Relaxed structures: Mn2CuSn

Films of Mn2CuSn with (100) faces were cut to different thicknesses. Each has the bulk's composition, and bare surfaces. Indices refer to the conventional cell of the ordered crystal (Ama2). On the hexagonal axes of the simpler crystal in which Mn and Cu aren't told apart, (100) is of the type {0001}. The in-plane lattice was held at the bulk's, and all atoms relaxed.

The (100) surface of Mn2CuSn (Ama2), 4.3 Å film, spin-polarized, relaxed in PBEsol (GPAW):
8
Lattice="5.4351 0.0004 0 -2.7122 4.71 0 0 0 15.1376" pbc="T T F"
Sn 2.741 1.557 6.136
Mn 0.043 1.553 6.5
Mn -1.324 3.91 6.592
Cu 1.384 3.905 6.58
Mn 4.049 0.804 8.546
Mn 1.324 0.812 8.638
Cu 2.693 3.148 8.558
Sn -0.019 3.152 9.002

The (100) surface of Mn2CuSn (Ama2), 6.4 Å film, spin-polarized, relaxed in PBEsol (GPAW):
12
Lattice="5.4351 0.0004 0 -2.7122 4.71 0 0 0 17.2753" pbc="T T F"
Sn 2.735 1.562 6.261
Mn 0.036 1.547 6.514
Mn -1.42 3.973 6.538
Cu 1.42 3.951 6.537
Mn 1.227 0.739 8.638
Mn 4.194 0.771 8.638
Cu 2.696 3.061 8.638
Sn -0.004 3.173 8.638
Mn -1.42 3.973 10.737
Cu 1.42 3.951 10.738
Mn 0.036 1.547 10.762
Sn 2.735 1.562 11.015

The (100) surface of Mn2CuSn (Ama2), 8.6 Å film, spin-polarized, relaxed in PBEsol (GPAW):
16
Lattice="5.4351 0.0004 0 -2.7122 4.71 0 0 0 19.4129" pbc="T T F"
Sn 2.765 1.562 6.253
Mn 0.063 1.57 6.512
Cu 1.423 3.937 6.532
Mn -1.374 3.962 6.524
Mn 1.23 0.741 8.608
Mn 4.217 0.731 8.616
Cu 2.696 3.128 8.592
Sn -0.026 3.15 8.708
Sn 2.743 1.55 10.705
Mn 0.028 1.436 10.804
Cu 1.365 3.897 10.821
Mn -1.472 4.019 10.797
Mn 1.329 0.839 12.901
Mn 4.119 0.787 12.889
Cu 2.702 3.198 12.881
Sn -0.026 3.176 13.16
